Relaxed structures: SnTe

The crystal structure of SnTe was changed from NiAs type to wurtzite, Pnma or zinc blende. The composition was held, and the atoms and the lattice relaxed within each structure's symmetry.

SnTe (P63/mmc), started as wurtzite, unstable to distortion according to a learned potential, relaxed in r2SCAN (VASP):
{"group": "P6_3/mmc", "cell": {"a": 5.388, "c": 6.423}, "sites": [["Sn", "2d", "1/3", "2/3", 0.75], ["Te", "2c", "1/3", "2/3", 0.25]]}

SnTe (Pnma), relaxed in r2SCAN (VASP):
{"group": "Pnma", "cell": {"a": 8.999, "b": 4.429, "c": 6.622}, "sites": [["Sn", "4c", 0.113, 0.25, 0.1846], ["Te", "4c", 0.1655, 0.25, 0.6283]]}

SnTe (Pnma), relaxed in PBEsol (VASP):
{"group": "Pnma", "cell": {"a": 8.485, "b": 4.405, "c": 6.455}, "sites": [["Sn", "4c", 0.0903, 0.25, 0.186], ["Te", "4c", 0.1648, 0.25, 0.6348]]}

SnTe (F-43m), unstable to distortion according to a learned potential, relaxed in r2SCAN (VASP):
{"group": "F-43m", "cell": {"a": 7.169}, "sites": [["Sn", "4a", 0, 0, 0], ["Te", "4d", 0.25, 0.25, 0.75]]}

SnTe (F-43m), unstable to distortion according to a learned potential, relaxed in PBEsol (VASP):
{"group": "F-43m", "cell": {"a": 7.087}, "sites": [["Sn", "4a", 0, 0, 0], ["Te", "4d", 0.25, 0.25, 0.75]]}
